Relaxed structures: HgI2Cl

In HgI2Cl, a fraction x of the Cl atoms was replaced by Br. Every composition used one cell of 8 atoms with 2 of these sites, and the atoms and the lattice relaxed.

HgI2Cl (P1), relaxed in SCAN+rVV10 (VASP):
8
Lattice="6.7758 0.0297 0.0295 2.5619 6.5812 -0.1355 1.9901 2.9024 6.4486" pbc="T T T"
Cl 2.017 4.482 0.851
I 4.79 3.183 1.86
I 6.991 1.733 2.701
I 5.589 7.066 3.577
I 8.7 4.916 4.771
Hg 5.091 4.929 4.987
Hg 11.101 9.369 6.1
Cl 5.137 2.945 6.257

Hg2I4BrCl (P1), relaxed in rVV10 (our DFT code):
8
Lattice="6.8403 0.1316 0.1629 2.6813 6.5748 -0.2154 2.1786 2.7895 6.5812" pbc="T T T"
Br 2.045 4.38 0.885
I 4.879 3.176 1.972
I 7.186 1.775 2.875
I 5.889 7.039 3.57
I 8.915 5.005 4.976
Hg 5.258 4.873 5.052
Hg 11.608 9.378 6.298
Cl 5.287 2.876 6.423

Hg2I4BrCl (P1), relaxed in r2SCAN+D3(BJ) (our DFT code):
8
Lattice="6.7933 0.0732 0.1276 2.6058 6.6787 -0.2089 2.1044 2.8459 6.5976" pbc="T T T"
Br 2.046 4.511 0.863
I 4.869 3.191 1.983
I 7.062 1.744 2.85
I 5.698 7.092 3.608
I 8.791 4.933 4.981
Hg 5.19 4.958 5.059
Hg 11.354 9.461 6.265
Cl 5.205 3.012 6.391

Hg2I4BrCl (P1), relaxed in SCAN+rVV10 (VASP):
8
Lattice="6.8065 0.1153 0.1438 2.6515 6.5784 -0.168 2.1419 2.8422 6.615" pbc="T T T"
Br 2.043 4.436 0.9
I 4.87 3.163 1.99
I 7.1 1.78 2.881
I 5.779 7.027 3.644
I 8.88 4.967 5.016
Hg 5.262 4.927 5.105
Hg 11.418 9.421 6.339
Cl 5.273 2.979 6.432

Hg2I4BrCl (P1), relaxed in LDA (CP2K):
8
Lattice="6.67 0.1894 0.1197 2.6732 6.5289 -0.3839 2.1153 2.6144 6.3211" pbc="T T T"
Hg 3.05 6.411 -0.358
Br 2.097 4.321 0.701
I 4.723 3.078 1.854
I 7.083 1.758 2.733
I 5.83 6.924 3.286
Hg 4.739 4.772 4.473
I 8.546 4.761 4.787
Cl 5.115 2.907 6.051

HgI2Br (P1), relaxed in rVV10 (our DFT code) (doubtful: two programs disagree under rVV10):
8
Lattice="6.9824 0.2519 0.2403 2.8493 6.4473 -0.1932 2.3424 2.7452 6.7404" pbc="T T T"
Br 2.207 4.298 0.926
I 5.041 3.18 2.057
I 7.399 1.89 2.995
I 6.141 6.965 3.696
Hg 5.433 4.825 5.199
I 9.241 5.113 5.19
Hg 2.292 2.656 6.497
Br 8.383 9.172 6.455

HgI2Br (P1), relaxed in r2SCAN+D3(BJ) (our DFT code) (doubtful: two programs disagree under rVV10):
8
Lattice="6.917 0.1645 0.2083 2.7388 6.553 -0.1866 2.2527 2.7972 6.7593" pbc="T T T"
Br 2.185 4.415 0.897
I 5.022 3.189 2.07
I 7.251 1.824 2.973
I 5.908 7.022 3.744
Hg 5.338 4.903 5.211
I 9.074 4.993 5.196
Hg 11.778 9.396 6.513
Br 5.427 2.864 6.626

HgI2Br (P1), relaxed in SCAN+rVV10 (VASP):
8
Lattice="6.9731 0.238 0.2477 2.8312 6.4143 -0.14 2.3385 2.7794 6.8096" pbc="T T T"
Br 2.252 4.324 0.942
I 5.092 3.147 2.107
I 7.369 1.88 3.057
I 6.063 6.914 3.802
Hg 5.46 4.843 5.29
I 9.251 5.061 5.278
Br 5.523 2.806 6.699
Hg 9.152 2.945 6.788
